TlSbSeTe (Pmm2)

TlSbSeTe was modelled from NaBiSTe (Pmm2; itself made from NaBiS2 by substitution) by replacing Bi by Sb, then replacing Na by Tl, then replacing S by Se.

Method
rVV10: plane-wave DFT (our DFT code), gave the structure

Computing times, on virtual CPUs of a shared Intel Xeon (Granite Rapids) server
Method | k-points | One run
rVV10 (our DFT code) | 7×5×3 | 4.5 min on 1 CPU
r2SCAN+rVV10 (VASP) | 7×5×3 | not given
One run is the wall time to compute the 12-atom cell from scratch, at fixed geometry with those k-points, plus any analysis of its bands, orbitals and charges, which differs between methods.

A machine-learned potential finds that this structure, once disturbed, distorts and gains at least 34 meV per atom. The density of states is a broadened average over interpolated bands, and can be 20% or more from the value at the Fermi level itself. The geometry comes from the rVV10 functional, which tends to make lattice constants too large, by up to about 3%. The k-mesh alone can make changes of about 3% in the density of states, so its trend here is hardly resolved.

Structure
The crystal is orthorhombic (Pmm2). Its primitive cell in JSON:
{"lattice_angstrom": [[4.4267, 0.0, 0.0], [0.0, 6.2273, 0.0], [0.0, 0.0, 13.5121]], "species": ["Tl", "Tl", "Tl", "Se", "Se", "Se", "Te", "Te", "Te", "Sb", "Sb", "Sb"], "fractional": [[0.0, 0.0, 0.0132], [0.0, 0.0, 0.6557], [0.0, 0.0, 0.3354], [0.0, 0.5, 0.663], [0.5, 0.0, 0.4969], [0.5, 0.0, 0.1713], [0.0, 0.5, 0.9985], [0.5, 0.0, 0.8357], [0.0, 0.5, 0.3398], [0.5, 0.5, 0.8187], [0.5, 0.5, 0.5068], [0.5, 0.5, 0.165]]}

Properties
Property | rVV10
Formation energy (eV/atom) | −0.144
Volume per atom (Å³) | 31.04
Density of states within 0.4 eV of E_F (states/eV per atom) | 0.50

It has no band gap in rVV10, and the states at the Fermi level are mainly Sb p, Te p and Se p. Local-orbital LDA in the program CP2K disagrees on the volume per atom, giving 28.15 Å³.